Crystal record: VReS2Te2 (P-6m2)

VReS2Te2 was built from MoReS2Te2 (P-6m2; itself made from MoS2 by substitution) by replacing Mo by Ti, then replacing Ti by V.

Structure relaxed by PBE+D3(BJ) in the program VASP.

Computing times, on virtual CPUs of a shared server
Method | k-points | One run
PBE+D3(BJ) (VASP) | 12×12×3 | 1.9 min on 2 CPUs
TPSS (VASP) | 12×12×3 | 14 min on 1 CPU
One run is the wall time to compute the 6-atom cell from scratch, at fixed geometry with those k-points, plus any analysis of its bands, orbitals and charges, which differs between methods.

A machine-learned potential finds that this structure, once disturbed, distorts and gains at least 16 meV per atom. The density of states is a broadened average over interpolated bands, and can be 20% or more from the value at the Fermi level itself. The formation energy's elemental references include the S8 molecule.

Hexagonal, P-6m2 (No. 187), with a = 3.259 Å, c = 12.253 Å
S 2i (2/3, 1/3, 0.3833)
V 1d (1/3, 2/3, 1/2)
Te 2h (1/3, 2/3, 0.1590)
Re 1e (2/3, 1/3, 0)

Property | PBE+D3(BJ)
Formation energy (eV/atom) | −0.423
Volume per atom (Å³) | 18.79
Density of states at E_F (states/eV per atom) | 0.53

It has no band gap in PBE+D3(BJ), and the states at the Fermi level are mainly V d and Re d.